Crystal record: K5RbS6 (Amm2)

This crystal was modelled from Na5LiS6 (Amm2; itself made from NaS by substitution) by replacing Na by K, then replacing Li by Rb.

How was it computed?
PBE: plane-wave DFT (our DFT code), gave the structure
HSE06@PBE: hybrid DFT (GPAW), at the PBE geometry
PET-OMAD-S: machine-learned potential, relaxed for itself
r2SCAN: meta-GGA DFT (our DFT code), at the PBE geometry

Computing times, on virtual CPUs of a shared Intel Xeon (Granite Rapids) server
Method | k-points | One run
PBE (our DFT code) | 5×4×4 | 2.9 min on 1 CPU
r2SCAN (our DFT code) | 5×4×4 | 89 s on 1 CPU
HSE06@PBE (GPAW) | 3×2×2 | not given
PET-OMAD-S | n/a | under 1 s on 1 CPU
One run is the wall time to compute the 12-atom cell from scratch, at fixed geometry with those k-points, plus any analysis of its bands, orbitals and charges, which differs between methods.

The HSE06@PBE k-mesh misses a band edge, which was reached by a step of 0.44 eV along the PBE bands. The formation energy's elemental references include the S8 molecule.

What does the calculation predict?
Property | Method and value
Band gap (eV) | PBE gives 1.46, HSE06@PBE gives 2.53, r2SCAN gives 1.77
Formation energy (eV/atom) | PBE gives −0.949, PET-OMAD-S gives −0.962
Volume per atom (Å³) | PBE gives 32.20, PET-OMAD-S gives 30.24
Bulk modulus (GPa) | PET-OMAD-S gives 20
Harmonic-mean electron mass (m_e) | PBE gives 0.529, r2SCAN gives 0.525
Harmonic-mean hole mass (m_e) | PBE gives 2.15, r2SCAN gives 2.13

In PBE the gap is indirect; the valence edge is mainly S p.

What is known of its stability?
At 0 K, PBE finds no imaginary vibration at the zone centre.

Where are the atoms?
The crystal is orthorhombic, Amm2 (No. 38), with a = 5.991 Å, b = 14.983 Å, c = 8.609 Å. Its sites are Rb 2b (1/2, 0, 0.361); K 4d (0, 0.1525, 0.154), 2a (0, 0, 0.690), 4e (1/2, 0.3210, 0.322); S 4c (0.321, 0, 0.993), 8f (0.179, 0.3304, 0.003). K has 6 S at 3.16 to 3.36 Å; Rb has 6 S at 3.34 to 3.41 Å.